Crystal record: BaSr3Ag4P2As2 (Cm)

This crystal was modelled from Sr2Au2PAs (P-6m2) by replacing Au by Ag, then replacing 25% of the Sr by Ba in an ordered pattern.

How was it computed?
The geometry is from r2SCAN (our DFT code, 500 eV cutoff) under symmetry constraints. Single-point runs followed with the hybrid HSE06 (VASP). Values from PBEsol (our DFT code) follow a separate relaxation.

Computing times, on virtual CPUs of a shared AMD EPYC server
Method | k-points | One run
r2SCAN (our DFT code) | 6×6×6 | 3.4 min on 2 CPUs
PBEsol (our DFT code) | 6×6×6 | 2.9 min on 2 CPUs
HSE06 (VASP) | 3×3×3 | not given
One run is the wall time to compute the 12-atom cell from scratch, at fixed geometry with those k-points, plus any analysis of its bands, orbitals and charges, which differs between methods.

The formation energy's elemental references include orthorhombic P.

Where are the atoms?
The crystal is monoclinic (Cm). Its primitive cell in extended XYZ format, in Å:
12
Lattice="-4.4987 0 0 0 7.7961 -0.0015 2.2494 -3.8964 -8.507" pbc="T T T"
P -2.249 1.319 -0.061
P 0 5.177 -0.034
As -2.249 -1.282 -4.221
As 0 2.585 -4.194
Ba -2.249 3.899 -6.412
Sr 0 0.001 -6.408
Sr -2.249 3.881 -2.097
Sr 0 0.018 -2.101
Ag 0 2.615 -0.062
Ag -2.249 6.477 -0.084
Ag 0 5.209 -4.171
Ag -2.249 1.292 -4.191

What is known of its stability?
At 0 K, r2SCAN finds no imaginary vibration at the zone centre. Its r2SCAN energy of mixing from Sr2Ag2PAs and Ba2Ag2PAs in the P-6m2 structure is +5 meV/atom.

What does the calculation predict?
Property | Method and value
Band gap (eV) | r2SCAN gives 0.34, HSE06 gives 0.64, PBEsol gives 0.00
Formation energy (eV/atom) | r2SCAN gives −0.903, PBEsol gives −0.790
Volume per atom (Å³) | r2SCAN gives 24.87, PBEsol gives 23.96
Bulk modulus (GPa) | PBEsol gives 58

In r2SCAN the valence edge is mainly As p and P p; the conduction edge is mainly Ag s, P s and Sr s.